Crystal record: LaBi2AlO6 (R3)

This crystal was derived from ScBi2AlO6 (R3; itself made from ScBiO3 by substitution) by replacing Sc by La.

VASP relaxed the cell in PBEsol, with PBE PAW potentials (O, Al, La, Bi_d), a 520 eV cutoff, Gaussian smearing of 0.02 eV. That geometry also served for the hybrid HSE06 (VASP) and r2SCAN+rVV10 (VASP). A copy was also relaxed with the machine-learned potential MACE-MPA-0.

Computing times, on virtual CPUs of a shared server
Method | k-points | One run
PBEsol (VASP) | 6×6×6 | 6.7 min on 1 CPU
r2SCAN+rVV10 (VASP) | 6×6×6 | 5.8 min on 4 CPUs
HSE06 (VASP) | 3×3×3 | 6.4 min on 4 CPUs
MACE-MPA-0 | n/a | under 1 s on 1 CPU
One run is the wall time to compute the 10-atom cell from scratch, at fixed geometry with those k-points, plus any analysis of its bands, orbitals and charges, which differs between methods.

A machine-learned potential finds that this structure, once disturbed, distorts and gains at least 15 meV per atom. The HSE06 k-mesh misses a band edge, which was reached by a step of 0.41 eV along the PBEsol bands. Spin-orbit coupling is left out of the properties listed below, though the crystal holds Bi.

Trigonal, R3 (No. 146, hexagonal axes), with a = 5.831 Å, c = 14.430 Å
O 9b (0.2650, 0.0225, 0.1229), 9b (0.2513, 0.3227, 0.2788)
Al 3a (0, 0, 0.2147)
La 3a (0, 0, 0.7302)
Bi 3a (0, 0, 0.0016), 3a (0, 0, 0.5052)

La has 6 O at 2.29 to 2.49 Å; Al has 6 O at 1.95 to 1.99 Å; Bi has 6 O at 2.29 to 2.53 Å.

Property | Method and value
Band gap (eV) | PBEsol gives 2.78, HSE06 gives 3.93, r2SCAN+rVV10 gives 3.15
Formation energy (eV/atom) | PBEsol gives −2.191, MACE-MPA-0 gives −2.263
Volume per atom (Å³) | PBEsol gives 14.16, MACE-MPA-0 gives 14.78
Harmonic-mean electron mass (m_e) | PBEsol gives 0.876

In PBEsol the gap is nearly direct; the valence edge is mainly O p; the conduction edge is mainly Bi p and O p.

At 0 K, MACE-MPA-0 finds it unstable against strain.